Magnetic moments of Er4PrNi3Al12 (R-3m)

The starting structure is that of Er4GdAl15 (R-3m), with the Al on one of its sites replaced by Ni, and Gd replaced by Pr.

VASP relaxed the atoms and the lattice in PBE, with PBE PAW potentials (Al, Ni_pv, Pr_3, Er_3), a 520 eV cutoff, Gaussian smearing of 0.1 eV and 5×5×5 k-points along the computed cell's own vectors. The spins are collinear and spin–orbit coupling is left out, so no moment has an orbital part. An atom's moment is the part within a sphere round it, so the atoms' moments needn't add up to the cell's.

Computing times, on virtual CPUs of a shared Intel Xeon server
Method | k-points | Work | Runs | Total CPU time
PBE (VASP) | 5×5×5 | 1 cell of 20 atoms, relaxed | 3 | 3.1 h
A total includes any relaxation, mostly from another method's geometry, and further runs for band edges, spin states, other properties or references, whose cells and meshes can differ.

The 4f electrons of Pr are frozen in the core, as in Pr³⁺, so no computed moment includes theirs. By Hund's rules the free ion has 3.2 μB, from spin and orbit together, and a crystal's field can lower that. The 4f electrons of Er are frozen in the core, as in Er³⁺, so no computed moment includes theirs. By Hund's rules the free ion has 9 μB, from spin and orbit together, and a crystal's field can lower that. The PBE formation energy is against the pure elements, each relaxed by the same method, and has no fitted corrections. In a test on known compounds, such values lay typically 0.05 eV per atom from measured enthalpies, and over 0.18 in one case of ten. It doesn't show whether the crystal is stable against other compounds.

The crystal is trigonal (R-3m). Its 20-atom cell in POSCAR format:
Er4PrNi3Al12
1.0
3.0793 5.3335 0
-3.0793 5.3335 0
0 -3.5557 11.4012
Al Ni Pr Er
12 3 1 4
Direct
0.6369 0.1243 0.3981
0.1243 0.6369 0.3981
0.6369 0.6369 0.3981
0.3631 0.8757 0.6019
0.8757 0.3631 0.6019
0.3631 0.3631 0.6019
0.8709 0.4442 0.186
0.4442 0.8709 0.186
0.8709 0.8709 0.186
0.1291 0.5558 0.814
0.5558 0.1291 0.814
0.1291 0.1291 0.814
0 0.5 0
0.5 0.5 0
0.5 0 0
0 0 0
0.1275 0.1275 0.3824
0.8725 0.8725 0.6176
0.3944 0.3944 0.1832
0.6056 0.6056 0.8168

Spin moments in μB, without the 4f electrons of Pr and Er, in the same order of atoms:
PBE: 0.00 0.00 0.00 0.00 0.00 0.00 0.00 0.00 0.00 0.00 0.00 0.00 0.00 0.00 0.00 0.00 0.00 0.00 0.00 0.00

Net spin moment of the 20-atom cell, without the 4f electrons of Pr and Er: PBE gives 0.01 μB
Formation energy: PBE gives −0.342 eV/atom
Volume: PBE gives 18.72 Å³ per atom

In PBE the state given has no atom with a moment of 0.1 μB or more, and no gap or one of under 0.1 eV. Its spins started with sizes of 1.5 μB on Ni. The crystal was first relaxed from a start with parallel spins, and one other pattern of signs was then tried at that geometry. That ended with much the same moments as the first. An order that wasn't tried may lie lower. The relaxation kept the symmetry of the atoms and their starting spins. Any distortions of under 0.02 Å were then averaged out.